Relaxed structures: CoCrO4

In CoCrO4, every Co atom was replaced by Ni or Pb. Each began in the structure of CoCrO4, and the atoms and the lattice relaxed within its symmetry.

NiCrO4 (Pnma), spin-polarized, relaxed in PBEsol+U (SIESTA):
{"group": "Pnma", "cell": {"a": 10.02, "b": 5.772, "c": 4.794}, "sites": [["Cr", "4c", 0.0839, 0.75, 0.1402], ["Ni", "4c", 0.2332, 0.25, 0.0601], ["O", "4c", 0.077, 0.25, 0.8038], ["O", "4c", 0.1073, 0.75, 0.8063], ["O", "8d", 0.1596, 0.5197, 0.2848]]}

PbCrO4 (Pnma), relaxed in PBEsol (VASP):
{"group": "Pnma", "cell": {"a": 9.73, "b": 7.383, "c": 5.041}, "sites": [["Cr", "4c", 0.0845, 0.75, 0.25], ["O", "4c", 0.0802, 0.25, 0.6816], ["O", "4c", 0.0983, 0.75, 0.9209], ["O", "8d", 0.1614, 0.5713, 0.3793], ["Pb", "4c", 0.1774, 0.25, 0.2106]]}

PbCrO4 (Pnma), relaxed in PBEsol+U (SIESTA):
{"group": "Pnma", "cell": {"a": 9.749, "b": 7.38, "c": 5.017}, "sites": [["Cr", "4c", 0.0793, 0.75, 0.2474], ["O", "4c", 0.0856, 0.25, 0.6867], ["O", "4c", 0.0917, 0.75, 0.9169], ["O", "8d", 0.1563, 0.5715, 0.3778], ["Pb", "4c", 0.1777, 0.25, 0.2]]}
